Relaxed structures: In2AlN3

Hydrostatic pressure was applied to In2AlN3. The atoms and the lattice relaxed at each pressure.

In2AlN3 (P-3m1), relaxed in r2SCAN (VASP):
{"group": "P-3m1", "cell": {"a": 3.15, "c": 7.807}, "sites": [["Al", "1a", 0, 0, 0], ["In", "2d", "1/3", "2/3", 0.6767], ["N", "1b", 0, 0, 0.5], ["N", "2d", "1/3", "2/3", 0.1407]]}

In2AlN3 (P-3m1), relaxed in r2SCAN-L (VASP):
{"group": "P-3m1", "cell": {"a": 3.155, "c": 7.825}, "sites": [["Al", "1a", 0, 0, 0], ["In", "2d", "1/3", "2/3", 0.677], ["N", "1b", 0, 0, 0.5], ["N", "2d", "1/3", "2/3", 0.1397]]}

In2AlN3 (P-3m1), at 3 GPa, relaxed in r2SCAN (VASP):
{"group": "P-3m1", "cell": {"a": 3.136, "c": 7.773}, "sites": [["Al", "1a", 0, 0, 0], ["In", "2d", "1/3", "2/3", 0.6768], ["N", "1b", 0, 0, 0.5], ["N", "2d", "1/3", "2/3", 0.1405]]}

In2AlN3 (P-3m1), at 3 GPa, relaxed in PBEsol (VASP):
{"group": "P-3m1", "cell": {"a": 3.132, "c": 7.758}, "sites": [["Al", "1a", 0, 0, 0], ["In", "2d", "1/3", "2/3", 0.6767], ["N", "1b", 0, 0, 0.5], ["N", "2d", "1/3", "2/3", 0.1404]]}

In2AlN3 (P-3m1), at 3 GPa, relaxed in r2SCAN-L (VASP):
{"group": "P-3m1", "cell": {"a": 3.14, "c": 7.788}, "sites": [["Al", "1a", 0, 0, 0], ["In", "2d", "1/3", "2/3", 0.6771], ["N", "1b", 0, 0, 0.5], ["N", "2d", "1/3", "2/3", 0.1395]]}

In2AlN3 (P-3m1), at 6 GPa, relaxed in r2SCAN (VASP):
{"group": "P-3m1", "cell": {"a": 3.122, "c": 7.74}, "sites": [["Al", "1a", 0, 0, 0], ["In", "2d", "1/3", "2/3", 0.6769], ["N", "1b", 0, 0, 0.5], ["N", "2d", "1/3", "2/3", 0.1404]]}

In2AlN3 (P-3m1), at 6 GPa, relaxed in PBEsol (VASP):
{"group": "P-3m1", "cell": {"a": 3.117, "c": 7.724}, "sites": [["Al", "1a", 0, 0, 0], ["In", "2d", "1/3", "2/3", 0.6768], ["N", "1b", 0, 0, 0.5], ["N", "2d", "1/3", "2/3", 0.1403]]}

In2AlN3 (P-3m1), at 6 GPa, relaxed in r2SCAN-L (VASP):
{"group": "P-3m1", "cell": {"a": 3.125, "c": 7.754}, "sites": [["Al", "1a", 0, 0, 0], ["In", "2d", "1/3", "2/3", 0.6772], ["N", "1b", 0, 0, 0.5], ["N", "2d", "1/3", "2/3", 0.1394]]}

In2AlN3 (P-3m1), at 9 GPa, relaxed in r2SCAN (VASP):
{"group": "P-3m1", "cell": {"a": 3.109, "c": 7.71}, "sites": [["Al", "1a", 0, 0, 0], ["In", "2d", "1/3", "2/3", 0.677], ["N", "1b", 0, 0, 0.5], ["N", "2d", "1/3", "2/3", 0.1403]]}

In2AlN3 (P-3m1), at 9 GPa, relaxed in PBEsol (VASP):
{"group": "P-3m1", "cell": {"a": 3.104, "c": 7.693}, "sites": [["Al", "1a", 0, 0, 0], ["In", "2d", "1/3", "2/3", 0.6769], ["N", "1b", 0, 0, 0.5], ["N", "2d", "1/3", "2/3", 0.1402]]}

In2AlN3 (P-3m1), at 9 GPa, relaxed in r2SCAN-L (VASP):
{"group": "P-3m1", "cell": {"a": 3.112, "c": 7.722}, "sites": [["Al", "1a", 0, 0, 0], ["In", "2d", "1/3", "2/3", 0.6773], ["N", "1b", 0, 0, 0.5], ["N", "2d", "1/3", "2/3", 0.1393]]}
